Relaxed structures: In2GaAsSb2

In In2GaAsSb2, one In atom in 10 was replaced by Al, Zn or Pb. All runs used one cell of 30 atoms, in which the atoms and the lattice relaxed.

In2GaAsSb2 (I-4m2), relaxed in r2SCAN0:
{"group": "I-4m2", "cell": {"a": 4.393, "c": 18.696}, "sites": [["As", "2d", 0, 0.5, 0.75], ["Ga", "2a", 0, 0, 0], ["In", "4e", 0, 0, 0.3294], ["Sb", "4f", 0, 0.5, 0.0795]]}

In2GaAsSb2 (I-4m2), relaxed in HSE06:
{"group": "I-4m2", "cell": {"a": 4.423, "c": 18.809}, "sites": [["As", "2d", 0, 0.5, 0.75], ["Ga", "2a", 0, 0, 0], ["In", "4e", 0, 0, 0.3295], ["Sb", "4f", 0, 0.5, 0.0796]]}

Al substituting for In in In2GaAsSb2 (I-4m2), 1 in 10, relaxed in r2SCAN:
30
Lattice="-4.3941 -8.8317 0 8.7871 -4.4154 0 -6.5906 -2.2082 9.416" pbc="T T T"
Ga 0 -8.831 0.002
Sb 0.015 -11.058 1.468
Sb 4.393 -11.039 1.494
Sb -0.015 -6.605 1.468
Sb 4.374 -6.637 1.506
Sb 0.019 -2.195 1.506
In -2.162 -11.033 3.242
In 2.186 -11.016 3.242
In -2.186 -6.647 3.242
In 2.161 -6.63 3.242
In -2.197 -2.208 3.222
As -6.558 -8.829 4.705
As -2.23 -4.419 4.705
As 2.197 -4.416 4.716
As -2.073 -8.838 4.778
As 2.072 -8.825 4.778
In 0.019 -13.214 6.207
In -4.347 -8.847 6.205
Al 0 -8.831 6.186
In -4.441 -4.4 6.205
In -0.02 -4.449 6.207
Sb 0.004 -10.932 7.844
Sb -0.005 -6.731 7.844
Sb -4.388 -11.064 7.919
Sb -8.794 -11.015 7.919
Sb -4.394 -6.624 7.908
Ga -2.171 -11.035 9.406
Ga -2.186 -6.653 9.398
Ga -6.602 -6.595 9.398
Ga 2.171 -6.627 9.406

Al substituting for In in In2GaAsSb2 (I-4m2), 1 in 10, relaxed in PBEsol:
30
Lattice="-4.3679 -8.7905 0 8.7398 -4.3972 0 -6.5539 -2.1966 9.3846" pbc="T T T"
Ga 0.002 -8.791 0.004
Sb 0.017 -11.008 1.463
Sb 4.371 -10.99 1.489
Sb -0.014 -6.575 1.463
Sb 4.351 -6.607 1.5
Sb 0.02 -2.185 1.5
In -2.148 -10.983 3.232
In 2.176 -10.967 3.231
In -2.173 -6.616 3.231
In 2.151 -6.6 3.232
In -2.184 -2.197 3.211
As -6.522 -8.787 4.688
As -2.215 -4.398 4.688
As 2.186 -4.396 4.701
As -2.066 -8.797 4.757
As 2.069 -8.785 4.757
In 0.022 -13.154 6.188
In -4.323 -8.806 6.185
Al 0.002 -8.791 6.164
In -4.413 -4.379 6.185
In -0.019 -4.429 6.188
Sb 0.006 -10.884 7.818
Sb -0.003 -6.699 7.818
Sb -8.744 -10.964 7.892
Sb -4.361 -11.012 7.892
Sb -4.368 -6.593 7.88
Ga -2.156 -10.986 9.376
Ga -6.565 -6.563 9.367
Ga -2.172 -6.622 9.367
Ga 2.159 -6.597 9.376

Al substituting for In in In2GaAsSb2 (I-4m2), 1 in 10, relaxed in r2SCAN0:
30
Lattice="-4.3732 -8.7586 0 8.749 -4.3807 0 -6.5611 -2.189 9.3142" pbc="T T T"
Ga 0.001 -8.759 0.001
Sb 0.015 -10.966 1.461
Sb 4.376 -10.949 1.484
Sb -0.013 -6.552 1.461
Sb 4.358 -6.582 1.494
Sb 0.017 -2.178 1.494
In -2.155 -10.943 3.198
In 2.179 -10.926 3.198
In -2.177 -6.592 3.198
In 2.157 -6.575 3.198
In -2.187 -2.19 3.18
As -6.529 -8.755 4.657
As -2.07 -8.766 4.725
As 2.072 -8.753 4.725
As -2.218 -4.383 4.657
As 2.188 -4.38 4.667
In 0.021 -13.105 6.138
In -4.328 -8.774 6.137
Al 0.001 -8.759 6.116
In -4.418 -4.364 6.137
In -0.018 -4.414 6.138
Sb -4.367 -10.973 7.836
Sb -8.753 -10.924 7.836
Sb 0.006 -10.845 7.764
Sb -0.004 -6.673 7.764
Sb -4.373 -6.569 7.826
Ga -2.162 -10.945 9.301
Ga -2.176 -6.596 9.294
Ga 2.164 -6.573 9.301
Ga -6.571 -6.542 9.294

Al substituting for In in In2GaAsSb2 (I-4m2), 1 in 10, relaxed in HSE06:
30
Lattice="-4.4045 -8.8146 0 8.8093 -4.4075 0 -6.6069 -2.2036 9.3719" pbc="T T T"
Ga 0 -8.815 0
Sb 0.014 -11.036 1.471
Sb 4.405 -11.018 1.495
Sb -0.014 -6.593 1.471
Sb 4.387 -6.624 1.506
Sb 0.018 -2.191 1.506
In -2.169 -11.013 3.217
In 2.192 -10.995 3.216
In -2.192 -6.634 3.216
In 2.169 -6.616 3.217
In -2.202 -2.204 3.197
As -6.574 -8.811 4.686
As -2.235 -4.411 4.686
As 2.202 -4.407 4.698
As -2.082 -8.822 4.757
As 2.083 -8.808 4.757
In 0.021 -13.186 6.177
In -4.358 -8.831 6.176
Al 0 -8.815 6.155
In -4.451 -4.391 6.176
In -0.02 -4.443 6.177
Sb 0.005 -10.91 7.809
Sb -0.004 -6.719 7.809
Sb -8.815 -10.993 7.884
Sb -4.399 -11.044 7.884
Sb -4.405 -6.611 7.873
Ga -2.177 -11.014 9.358
Ga -6.618 -6.583 9.351
Ga -2.191 -6.639 9.351
Ga 2.178 -6.615 9.358

Zn substituting for In in In2GaAsSb2 (I-4m2), 1 in 10, relaxed in r2SCAN:
30
Lattice="-4.3984 -8.7523 0 8.7959 -4.3757 0 -6.5971 -2.1883 9.4133" pbc="T T T"
Ga 0 -8.752 0.005
Sb 0.007 -10.953 1.494
Sb 4.398 -10.94 1.491
Sb -0.008 -6.551 1.494
Sb 4.38 -6.569 1.498
Sb 0.017 -2.182 1.498
In -2.188 -10.906 3.249
In 2.202 -10.889 3.242
In -2.202 -6.615 3.242
In 2.187 -6.598 3.249
In -2.199 -2.188 3.211
As -6.585 -8.742 4.709
As -2.211 -4.386 4.709
As 2.199 -4.376 4.716
As -2.082 -8.757 4.796
As 2.081 -8.747 4.796
In 0.007 -13.076 6.217
In -4.353 -8.759 6.168
Zn 0 -8.752 6.154
In -4.443 -4.37 6.168
In -0.008 -4.428 6.217
Sb 0.004 -10.791 7.841
Sb -0.005 -6.714 7.841
Sb -4.391 -10.953 7.927
Sb -8.804 -10.928 7.927
Sb -4.398 -6.564 7.925
Ga -2.154 -10.94 9.386
Ga -6.631 -6.555 9.384
Ga -2.165 -6.574 9.384
Ga 2.153 -6.564 9.386

Zn substituting for In in In2GaAsSb2 (I-4m2), 1 in 10, relaxed in PBEsol:
30
Lattice="-4.3753 -8.7046 0 8.7503 -4.3521 0 -6.5628 -2.1762 9.3763" pbc="T T T"
Ga 0 -8.705 0.006
Sb 0.007 -10.895 1.49
Sb 4.375 -10.881 1.485
Sb -0.008 -6.514 1.49
Sb 4.356 -6.534 1.493
Sb 0.019 -2.17 1.493
In -2.176 -10.847 3.238
In 2.192 -10.829 3.229
In -2.192 -6.58 3.229
In 2.176 -6.562 3.238
In -2.188 -2.176 3.196
As -6.552 -8.694 4.69
As -2.199 -4.363 4.69
As 2.188 -4.352 4.701
As -2.066 -8.71 4.781
As 2.065 -8.699 4.781
In -4.332 -8.711 6.142
Zn 0 -8.705 6.123
In -4.419 -4.346 6.142
In 0.008 -13.003 6.196
In -0.008 -4.406 6.196
Sb 0.004 -10.721 7.804
Sb -0.005 -6.688 7.804
Sb -8.758 -10.869 7.896
Sb -4.368 -10.892 7.896
Sb -4.375 -6.528 7.893
Ga -2.14 -10.881 9.348
Ga -6.598 -6.519 9.346
Ga -2.152 -6.538 9.346
Ga 2.14 -6.528 9.348

Zn substituting for In in In2GaAsSb2 (I-4m2), 1 in 10, relaxed in HSE06:
30
Lattice="-4.3913 -8.7634 0 8.7962 -4.3885 0 -6.5937 -2.1874 9.4303" pbc="T T T"
Ga 0.005 -8.766 0.003
Sb 0.012 -10.968 1.501
Sb 4.404 -10.96 1.495
Sb -0.002 -6.564 1.501
Sb 4.387 -6.581 1.5
Sb 0.015 -2.188 1.5
In 2.21 -10.911 3.248
In -2.199 -6.621 3.248
In -2.197 -2.19 3.22
In -2.185 -10.923 3.254
In 2.196 -6.609 3.254
As -6.582 -8.753 4.718
As -2.204 -4.391 4.718
As 2.201 -4.384 4.724
As -2.091 -8.769 4.795
As 2.102 -8.763 4.795
In 0.013 -13.102 6.231
In -4.352 -8.767 6.18
Zn 0.005 -8.766 6.166
In -4.434 -4.377 6.18
In -0.002 -4.43 6.231
Sb -4.382 -10.963 7.937
Sb -8.794 -10.944 7.937
Sb 0.01 -10.821 7.856
Sb 0.001 -6.711 7.856
Sb -4.393 -6.572 7.938
Ga -2.147 -10.957 9.403
Ga -6.627 -6.565 9.401
Ga -2.159 -6.578 9.401
Ga 2.158 -6.575 9.403

Pb substituting for In in In2GaAsSb2 (I-4m2), 1 in 10, relaxed in r2SCAN:
30
Lattice="-4.4622 -8.858 0 8.9267 -4.4301 0 -6.6945 -2.2139 9.4968" pbc="T T T"
Ga -4.427 -8.863 0.007
Ga 4.429 -8.854 0.007
Ga 0.023 -4.431 0.021
Ga 4.441 -4.428 0.021
Sb -0.003 -11.062 1.519
Sb 4.464 -11.073 1.504
Sb 0.005 -6.654 1.519
Sb 4.473 -6.644 1.515
Sb -0.009 -2.215 1.515
In -2.241 -11.086 3.224
In 2.241 -11.095 3.222
In -2.239 -6.621 3.222
In 2.243 -6.631 3.224
In -2.231 -2.214 3.244
As -6.714 -8.858 4.748
As -2.339 -8.853 4.702
As 2.341 -8.864 4.702
As -2.21 -4.429 4.748
As 2.232 -4.429 4.744
In -0.01 -13.294 6.231
Pb 0.001 -8.858 6.242
In 0.012 -4.423 6.231
In -4.512 -8.857 6.261
In -4.413 -4.43 6.261
Sb -8.914 -11.066 7.985
Sb -4.473 -11.079 7.985
Sb -4.462 -6.643 7.997
Sb -0.003 -11.145 8.058
Sb 0.005 -6.572 8.058
Ga -6.694 -11.072 9.491

Pb substituting for In in In2GaAsSb2 (I-4m2), 1 in 10, relaxed in PBEsol:
30
Lattice="-4.4363 -8.8193 0 8.8755 -4.4111 0 -6.6559 -2.2041 9.4625" pbc="T T T"
Ga -4.401 -8.825 0.008
Ga 4.403 -8.815 0.008
Ga 0.026 -4.407 0.022
Ga 4.412 -4.414 0.022
Sb 0 -11.016 1.507
Sb 4.439 -11.025 1.499
Sb 0.002 -6.624 1.507
Sb 4.446 -6.618 1.514
Sb -0.007 -2.203 1.514
In -2.219 -11.039 3.212
In 2.224 -11.047 3.212
In -2.222 -6.592 3.212
In 2.222 -6.601 3.212
In -2.218 -2.205 3.234
As -6.663 -8.82 4.73
As -2.305 -8.815 4.688
As 2.307 -8.824 4.688
As -2.21 -4.409 4.73
As 2.219 -4.41 4.725
In -0.003 -13.238 6.2
In -4.473 -8.821 6.241
Pb 0.001 -8.82 6.239
In -4.401 -4.408 6.241
In 0.006 -4.401 6.2
Sb -0.001 -11.105 8.028
Sb -8.864 -11.013 7.954
Sb -4.446 -11.035 7.954
Sb -4.437 -6.614 7.965
Sb 0.004 -6.535 8.028
Ga -6.655 -11.024 9.454

Pb substituting for In in In2GaAsSb2 (I-4m2), 1 in 10, relaxed in HSE06:
30
Lattice="-4.4721 -8.8487 0 8.9466 -4.4255 0 -6.7094 -2.2116 9.4679" pbc="T T T"
Ga -4.438 -8.854 0.005
Ga 4.44 -8.844 0.005
Ga 0.016 -4.44 0.02
Ga 4.458 -4.41 0.02
Sb 4.474 -11.062 1.503
Sb -0.009 -11.044 1.532
Sb 0.011 -6.655 1.532
Sb 4.49 -6.63 1.507
Sb -0.016 -2.22 1.507
In -2.266 -11.068 3.214
In 2.252 -11.081 3.21
In -2.25 -6.617 3.21
In 2.268 -6.63 3.214
In -2.236 -2.212 3.235
As 2.387 -8.857 4.683
As -6.757 -8.847 4.736
As -2.385 -8.842 4.683
As -2.188 -4.426 4.736
As 2.237 -4.425 4.731
In -0.025 -13.274 6.229
In -4.549 -8.843 6.234
Pb 0.001 -8.849 6.185
In -4.395 -4.43 6.234
In 0.026 -4.424 6.229
Sb -8.933 -11.064 7.959
Sb -4.484 -11.058 7.959
Sb -0.005 -11.114 8.033
Sb -4.472 -6.636 7.972
Sb 0.007 -6.584 8.033
Ga -6.708 -11.061 9.466
